Relaxed structures: Ti3Pt

In Ti3Pt, every Ti atom was replaced by Zr or Nb. Each began in the structure of Ti3Pt, and the atoms and the lattice relaxed within its symmetry.

Ti3Pt (Pm-3n), relaxed in SCAN+rVV10 (VASP):
{"group": "Pm-3n", "cell": {"a": 4.989}, "sites": [["Pt", "2a", 0, 0, 0], ["Ti", "6c", 0, 0.5, 0.25]]}

Ti3Pt (Pm-3n), relaxed in MS2 (GPAW):
{"group": "Pm-3n", "cell": {"a": 5.011}, "sites": [["Pt", "2a", 0, 0, 0], ["Ti", "6c", 0, 0.5, 0.25]]}

Zr3Pt (Pm-3n), relaxed in LDA (Quantum ESPRESSO):
{"group": "Pm-3n", "cell": {"a": 5.34}, "sites": [["Pt", "2a", 0, 0, 0], ["Zr", "6c", 0, 0.5, 0.25]]}

Zr3Pt (Pm-3n), relaxed in SCAN+rVV10 (VASP):
{"group": "Pm-3n", "cell": {"a": 5.401}, "sites": [["Pt", "2a", 0, 0, 0], ["Zr", "6c", 0, 0.5, 0.25]]}

Zr3Pt (Pm-3n), relaxed in MS2 (GPAW):
{"group": "Pm-3n", "cell": {"a": 5.41}, "sites": [["Pt", "2a", 0, 0, 0], ["Zr", "6c", 0, 0.5, 0.25]]}

Zr3Pt (Pm-3n), relaxed in HSE03 (our DFT code):
{"group": "Pm-3n", "cell": {"a": 5.434}, "sites": [["Pt", "2a", 0, 0, 0], ["Zr", "6c", 0, 0.5, 0.25]]}

Zr3Pt (Pm-3n), relaxed in HSE06 (our DFT code):
{"group": "Pm-3n", "cell": {"a": 5.431}, "sites": [["Pt", "2a", 0, 0, 0], ["Zr", "6c", 0, 0.5, 0.25]]}

Nb3Pt (Pm-3n), relaxed in SCAN+rVV10 (VASP):
{"group": "Pm-3n", "cell": {"a": 5.132}, "sites": [["Nb", "6c", 0, 0.5, 0.25], ["Pt", "2a", 0, 0, 0]]}

Nb3Pt (Pm-3n), relaxed in MS2 (GPAW):
{"group": "Pm-3n", "cell": {"a": 5.143}, "sites": [["Nb", "6c", 0, 0.5, 0.25], ["Pt", "2a", 0, 0, 0]]}

Zr3Pt (Pm-3n), held on the lattice of Ti3Pt, relaxed in r2SCAN (our DFT code):
{"group": "Pm-3n", "cell": {"a": 5.023}, "sites": [["Pt", "2a", 0, 0, 0], ["Zr", "6c", 0, 0.5, 0.25]]}

Zr3Pt (Pm-3n), held on the lattice of Ti3Pt, relaxed in PBEsol (our DFT code):
{"group": "Pm-3n", "cell": {"a": 4.981}, "sites": [["Pt", "2a", 0, 0, 0], ["Zr", "6c", 0, 0.5, 0.25]]}

Zr3Pt (Pm-3n), held on the lattice of Ti3Pt, relaxed in LDA (Quantum ESPRESSO):
{"group": "Pm-3n", "cell": {"a": 4.932}, "sites": [["Pt", "2a", 0, 0, 0], ["Zr", "6c", 0, 0.5, 0.25]]}

Zr3Pt (Pm-3n), held on the lattice of Ti3Pt, relaxed in SCAN+rVV10 (VASP):
{"group": "Pm-3n", "cell": {"a": 4.989}, "sites": [["Pt", "2a", 0, 0, 0], ["Zr", "6c", 0, 0.5, 0.25]]}

Zr3Pt (Pm-3n), held on the lattice of Ti3Pt, relaxed in MS2 (GPAW):
{"group": "Pm-3n", "cell": {"a": 5.011}, "sites": [["Pt", "2a", 0, 0, 0], ["Zr", "6c", 0, 0.5, 0.25]]}

Zr3Pt (Pm-3n), held on the lattice of Ti3Pt, relaxed in HSE03 (our DFT code):
{"group": "Pm-3n", "cell": {"a": 5.014}, "sites": [["Pt", "2a", 0, 0, 0], ["Zr", "6c", 0, 0.5, 0.25]]}

Zr3Pt (Pm-3n), held on the lattice of Ti3Pt, relaxed in HSE06 (our DFT code):
{"group": "Pm-3n", "cell": {"a": 5.01}, "sites": [["Pt", "2a", 0, 0, 0], ["Zr", "6c", 0, 0.5, 0.25]]}
